AlB2N2As (Cm)

This crystal was derived from AlB2N2P (Cm; itself made from BN by substitution) by replacing P by As.

Method
rVV10: plane-wave DFT (our DFT code), gave the structure
G0W0@PBE: many-body GW (VASP), at the rVV10 geometry
r2SCAN+rVV10: meta-GGA DFT (VASP), relaxed for itself

Computing times, on virtual CPUs of a shared Intel Xeon (Granite Rapids) server
Method | k-points | One run
rVV10 (our DFT code) | 6×6×6 | 27 s on 1 CPU
r2SCAN+rVV10 (VASP) | 6×6×6 | not given
HSE06 (VASP) | 4×4×3 | not given
G0W0@PBE (VASP) | 3×3×3 | not given
One run is the wall time to compute the 6-atom cell from scratch, at fixed geometry with those k-points, plus any analysis of its bands, orbitals and charges, which differs between methods.

A machine-learned potential finds that this structure, once disturbed, distorts and gains at least 69 meV per atom. The G0W0@PBE k-mesh misses a band edge, which was reached by a step of 0.66 eV along the rVV10 bands. The geometry comes from the rVV10 functional, which tends to make lattice constants too large, by up to about 3%.

Structure
data_AlB2N2As
_symmetry_space_group_name_H-M 'Cm'
_symmetry_Int_Tables_number 8
_cell_length_a 5.341
_cell_length_b 7.423
_cell_length_c 4.953
_cell_angle_alpha 90
_cell_angle_beta 117.61
_cell_angle_gamma 90
loop_
_atom_site_label
_atom_site_fract_x
_atom_site_fract_y
_atom_site_fract_z
B1 0.392 0 0.7285
B2 0.6076 0 0.3373
N1 0.613 0 0.6366
N2 0.3873 0 0.0224
Al1 0.0002 0 0.9075
As1 0.9997 0 0.3677

Properties
Property | Method and value
Band gap (eV) | rVV10 gives 1.16, G0W0@PBE gives 2.17, r2SCAN+rVV10 gives 1.58
Formation energy (eV/atom) | rVV10 gives −0.440
Volume per atom (Å³) | rVV10 gives 14.50, r2SCAN+rVV10 gives 14.06
Harmonic-mean electron mass (m_e) | rVV10 gives 0.483, r2SCAN+rVV10 gives 0.478

In rVV10 the gap is indirect; the valence edge is mainly As p and N p. LDA in the program VASP disagrees on the formation energy, giving −0.560 eV/atom.

Stability
At 0 K, rVV10 finds it unstable, with imaginary vibration at the zone centre (down to 77i cm⁻¹).